Relaxed structures: HgZn3S4

In strained HgZn3S4, one S atom in 16 (site 3 of 4) was replaced by P, As or Sb. All runs used one cell of 32 atoms, in which the atoms and the lattice normal to the strained plane relaxed.

P substituting for S (site 3 of 4) in HgZn3S4 (Pm), under +2% of biaxial strain in the (010) plane ({11-20} on the underlying hexagonal axes), 1 in 16, relaxed in PBEsol:
32
Lattice="-6.849 -6.4893 0 -6.8721 6.4898 0 0.0115 -6.4895 -7.5309" pbc="T T T"
S -5.753 -9.086 -5.653
Hg -5.734 -6.569 -5.675
Zn -8.045 -3.252 -5.705
Zn -8.031 -9.718 -5.641
S -8.077 -5.628 -5.637
S -1.238 -5.581 -5.649
S -5.744 -2.593 -5.627
Hg -5.794 -0.075 -5.645
Zn -9.129 -6.507 -3.756
S -11.248 -5.573 -3.769
S -4.388 -5.573 -3.762
Zn -11.362 -3.241 -3.781
S -9.159 -2.376 -3.777
S -2.298 -2.377 -3.754
Zn -9.14 -0.018 -3.775
Zn -4.501 -3.241 -3.75
Hg -5.782 -6.564 -1.886
S -8.098 -5.58 -1.882
Zn -8.042 -3.229 -1.89
S -12.605 -2.593 -1.904
S -5.765 -2.596 -1.877
Hg -5.745 -0.079 -1.856
S -8.088 0.861 -1.893
Zn -8.056 3.238 -1.825
Zn -4.454 -3.229 0
S -9.165 -2.365 0
Zn -2.278 -0.071 0
Zn -9.151 0.002 0
S -11.283 0.901 0
S -4.382 0.956 0
Zn -4.535 3.276 0
P -9.179 4.12 0

As substituting for S (site 3 of 4) in HgZn3S4 (Pm), under +2% of biaxial strain in the (010) plane ({11-20} on the underlying hexagonal axes), 1 in 16, relaxed in PBEsol:
32
Lattice="-6.849 -6.4893 0 -6.8721 6.4898 0 0.0115 -6.4895 -7.565" pbc="T T T"
Zn -8.042 -9.702 -5.661
S -5.765 -9.089 -5.668
Hg -5.715 -6.574 -5.7
S -8.073 -5.653 -5.658
S -1.238 -5.561 -5.663
Zn -7.99 -3.297 -5.682
Hg -5.801 -0.069 -5.664
S -5.725 -2.589 -5.641
Zn -9.132 -6.505 -3.766
S -4.389 -5.578 -3.777
Zn -11.357 -3.25 -3.806
Zn -4.496 -3.251 -3.759
S -9.158 -2.377 -3.81
S -2.297 -2.377 -3.755
Zn -9.143 -0.016 -3.799
S -4.401 0.912 -3.788
Hg -5.79 -6.559 -1.901
S -8.098 -5.561 -1.902
Zn -8.053 -3.213 -1.904
S -12.585 -2.589 -1.924
S -5.777 -2.599 -1.897
Hg -5.727 -0.084 -1.865
S -8.084 0.836 -1.907
Zn -8.001 3.193 -1.883
Zn -4.534 -3.266 0
S -9.166 -2.36 0
Zn -9.153 0.01 0
Zn -2.281 0.022 0
S -11.297 0.88 0
S -4.403 0.976 0
Zn -4.541 3.291 0
As -9.187 4.13 0

Sb substituting for S (site 3 of 4) in HgZn3S4 (Pm), under +2% of biaxial strain in the (010) plane ({11-20} on the underlying hexagonal axes), 1 in 16, relaxed in PBEsol:
32
Lattice="-6.849 -6.4893 0 -6.8721 6.4898 0 0.0115 -6.4895 -7.6285" pbc="T T T"
Zn -8.068 -9.663 -5.695
S -5.792 -9.098 -5.699
Hg -5.672 -6.591 -5.749
S -8.063 -5.704 -5.696
S -1.247 -5.517 -5.687
S -5.679 -2.582 -5.661
Hg -5.831 -0.06 -5.698
Zn -7.878 -3.384 -5.637
Zn -11.344 -3.267 -3.861
S -9.153 -2.377 -3.88
Zn -9.137 -6.501 -3.787
S -4.394 -5.589 -3.802
Zn -4.483 -3.267 -3.768
Zn -9.149 -0.012 -3.841
S -4.406 0.901 -3.826
S -2.292 -2.378 -3.748
S -12.54 -2.581 -1.967
Zn -7.89 3.105 -1.992
Hg -5.819 -6.55 -1.931
S -8.107 -5.517 -1.941
Zn -8.08 -3.174 -1.934
S -5.804 -2.608 -1.929
Hg -5.684 -0.102 -1.88
S -8.074 0.785 -1.932
Zn -4.673 -3.334 0
S -9.17 -2.347 0
Zn -9.163 0.027 0
Zn -2.287 0.194 0
S -11.334 0.834 0
S -4.444 1.019 0
Zn -4.551 3.326 0
Sb -9.192 4.147 0
